Computed properties of HfSi7C8 (Pm)

This crystal was built from SnSi7C8 (Pm; itself made from SiC by substitution) by replacing Sn by Hf.

Method
The geometry is from r2SCAN (VASP, 520 eV cutoff) under symmetry constraints. Single-point runs followed with the hybrid HSE06@PBE (GPAW). Values from PBE (GPAW) follow a separate relaxation.

Computing times, on virtual CPUs of a shared server
Method | k-points | One run
r2SCAN (VASP) | 5×8×3 | not given
r2SCAN (GPAW) | 5×8×3 | 7.4 min on 8 CPUs
PBE (GPAW) | 5×8×3 | 5.7 min on 2 CPUs
TPSS (VASP) | 5×8×3 | not given
HSE06@PBE (GPAW) | 3×5×2 | 2.5 min on 4 CPUs
One run is the wall time to compute the 16-atom cell from scratch, at fixed geometry with those k-points, plus any analysis of its bands, orbitals and charges, which differs between methods.

The HSE06@PBE k-mesh misses a band edge, which was reached by a step of 0.52 eV along the r2SCAN bands. The formation energy's elemental references include diamond-cubic C.

Structure
Monoclinic, Pm (No. 6), with a = 5.428 Å, b = 3.131 Å, c = 10.350 Å, β = 90.1°
C 1b (0.833, 1/2, 0.2442), 1a (0.667, 0, 3/4), 1a (0.976, 0, 0.4828), 1a (0.997, 0, 0.0049), 1a (0.335, 0, 0.2485), 1b (0.165, 1/2, 0.7725), 1b (0.522, 1/2, 0.4910), 1b (0.504, 1/2, 0.0010)
Si 1b (0.833, 1/2, 0.0632), 1a (0.667, 0, 0.5579), 1a (0.997, 0, 0.3040), 1a (0.998, 0, 0.8227), 1a (0.335, 0, 0.0624), 1b (0.505, 1/2, 0.3081), 1b (0.502, 1/2, 0.8166)
Hf 1b (0.164, 1/2, 0.5663)

Properties
Band gap (eV): r2SCAN gives 1.94, HSE06@PBE gives 2.53, PBE gives 1.52
Formation energy (eV/atom): r2SCAN gives −0.259, PBE gives −0.136
Volume per atom (Å³): r2SCAN gives 10.99, PBE gives 11.24
Harmonic-mean electron mass (m_e): r2SCAN gives 0.432, PBE gives 0.437

In r2SCAN the gap is indirect.

Stability
At 0 K, the machine-learned potential PET-OMAD-S finds no imaginary vibration in a supercell of 64 atoms.